Relaxed structures: TiSiC2

In TiSiC2, every Si atom was replaced by Hf or Ta. Each began in the structure of TiSiC2, and the atoms and the lattice relaxed within its symmetry.

TiTaC2 (R3m), relaxed in PBE (GPAW):
{"group": "R3m", "cell": {"a": 3.386, "c": 16.552}, "sites": [["C", "3a", 0, 0, 0.5008], ["C", "3a", 0, 0, 0.9994], ["Ta", "3a", 0, 0, 0.3767], ["Ti", "3a", 0, 0, 0.8732]]}
